Relaxed structures: MoVS2Se2

In MoVS2Se2, one Mo atom in 4 was replaced by Cr, W or Bi. All runs used one cell of 24 atoms, in which the atoms and the lattice relaxed.

Cr substituting for Mo in MoVS2Se2 (P3m1), 1 in 4, spin-polarized, relaxed in PBE+D3(BJ) (VASP):
{"group": "P3m1", "cell": {"a": 6.408, "c": 12.076}, "sites": [["Cr", "1a", 0, 0, 0.7329], ["Mo", "3d", 0.5008, 0.0017, 0.7321], ["S", "1b", "1/3", "2/3", 0.3868], ["S", "1c", "2/3", "1/3", 0.6051], ["S", "3d", 0.1611, 0.3222, 0.6106], ["S", "3d", 0.333, 0.1665, 0.3857], ["Se", "1b", "1/3", "2/3", 0.1312], ["Se", "1c", "2/3", "1/3", 0.8749], ["Se", "3d", 0.1619, 0.3239, 0.8709], ["Se", "3d", 0.3336, 0.1668, 0.1316], ["V", "1a", 0, 0, 0.269], ["V", "3d", 0.0004, 0.5002, 0.2693]]}

W substituting for Mo in MoVS2Se2 (P3m1), 1 in 4, spin-polarized, relaxed in PBE+D3(BJ) (VASP):
{"group": "P3m1", "cell": {"a": 6.439, "c": 12.127}, "sites": [["Mo", "3d", 0.5004, 0.0009, 0.733], ["S", "1b", "1/3", "2/3", 0.3847], ["S", "1c", "2/3", "1/3", 0.6075], ["S", "3d", 0.1666, 0.3331, 0.6074], ["S", "3d", 0.3334, 0.1667, 0.3847], ["Se", "1b", "1/3", "2/3", 0.132], ["Se", "1c", "2/3", "1/3", 0.8743], ["Se", "3d", 0.1669, 0.3337, 0.8742], ["Se", "3d", 0.3333, 0.1667, 0.132], ["V", "1a", 0, 0, 0.2688], ["V", "3d", 0.0001, 0.5, 0.2687], ["W", "1a", 0, 0, 0.7325]]}

Bi substituting for Mo in MoVS2Se2 (P3m1), 1 in 4, spin-polarized, relaxed in PBE+D3(BJ) (VASP):
{"group": "P3m1", "cell": {"a": 6.671, "c": 11.793}, "sites": [["Bi", "1a", 0, 0, 0.7267], ["Mo", "3d", 0.0094, 0.5047, 0.7347], ["S", "1b", "1/3", "2/3", 0.3825], ["S", "1c", "2/3", "1/3", 0.6126], ["S", "3d", 0.1844, 0.3689, 0.5998], ["S", "3d", 0.3327, 0.1664, 0.3844], ["Se", "1b", "1/3", "2/3", 0.1333], ["Se", "1c", "2/3", "1/3", 0.8737], ["Se", "3d", 0.1794, 0.3587, 0.8834], ["Se", "3d", 0.334, 0.167, 0.1302], ["V", "1a", 0, 0, 0.2677], ["V", "3d", 0.502, 0.0039, 0.2687]]}
